Computed properties of SrZn3 (R-3m)

The starting structure is a calculated one from the Open Quantum Materials Database.

How was it computed?
Structure relaxed by r2SCAN in our DFT code. Relaxed separately: PBEsol (our DFT code).

Computing times, on virtual CPUs of a shared Intel Xeon server
Method | k-points | One run
r2SCAN (our DFT code) | 10×10×10 | 56 s on 1 CPU
PBEsol (our DFT code) | 10×10×10 | 46 s on 1 CPU
r2SCAN+D4 (VASP) | 10×10×10 | not given
HSE06 (our DFT code) | 8×8×8 | 72 s on 4 CPUs
One run is the wall time to compute the 4-atom cell from scratch, at fixed geometry with those k-points, plus any analysis of its bands, orbitals and charges, which differs between methods.

The plasma energy is the unscreened one, from the bands' slopes on the Fermi surface, which was sampled on a fine grid of its own, and not on the k-mesh. It is not the plasmon's energy, which is shifted by transitions between bands. Among metals that have been measured, Drude fits to optical data mostly come within 10% of such values for simple and noble metals. They are up to about 40% lower for transition metals and their compounds, and lower still for strongly correlated ones. The mean over directions is a root mean square, and can be far from the value in any one direction: here the values in the basal plane and along c differ by a factor of up to 2.0. The resistivity is only the part that phonons cause in a perfect, ordered crystal, by the Boltzmann equation with harmonic phonons and no thermal expansion. In tests, half of 74 compounds measured 1.1 to 2 times r2SCAN's value, or 1.2 to 2.1 times PBEsol's, in part from their defects. A quarter measured more, carbides often several times as much, and a few about a third less than was computed. The mean over directions is the inverse of the mean conductivity, and is near a polycrystal's value.

Where are the atoms?
The crystal is trigonal (R-3m). Its primitive cell in extended XYZ format, in Å:
4
Lattice="-4.3346 0 0 2.1673 -3.7539 0 2.1673 1.2513 5.5417" pbc="T T T"
Zn 2.167 -1.251 2.771
Zn 0 0 3.237
Zn 0 -2.503 2.304
Sr 0 0 0

What is known of its stability?
At 0 K, r2SCAN finds no imaginary vibration in a supercell of 256 atoms.

What does the calculation predict?
Property | Method and value
Formation energy (eV/atom) | r2SCAN gives −0.240, PBEsol gives −0.194
Volume per atom (Å³) | r2SCAN gives 22.54, PBEsol gives 21.94
Resistivity from phonons at 300 K (mean over directions), in μΩ cm | r2SCAN gives 17.2, PBEsol gives 16.9
Drude plasma energy (mean over directions), in eV | r2SCAN gives 5.96, PBEsol gives 5.92

It has no band gap in r2SCAN, and the states at the Fermi level are mainly Zn p and Sr d. It has none in HSE06 either.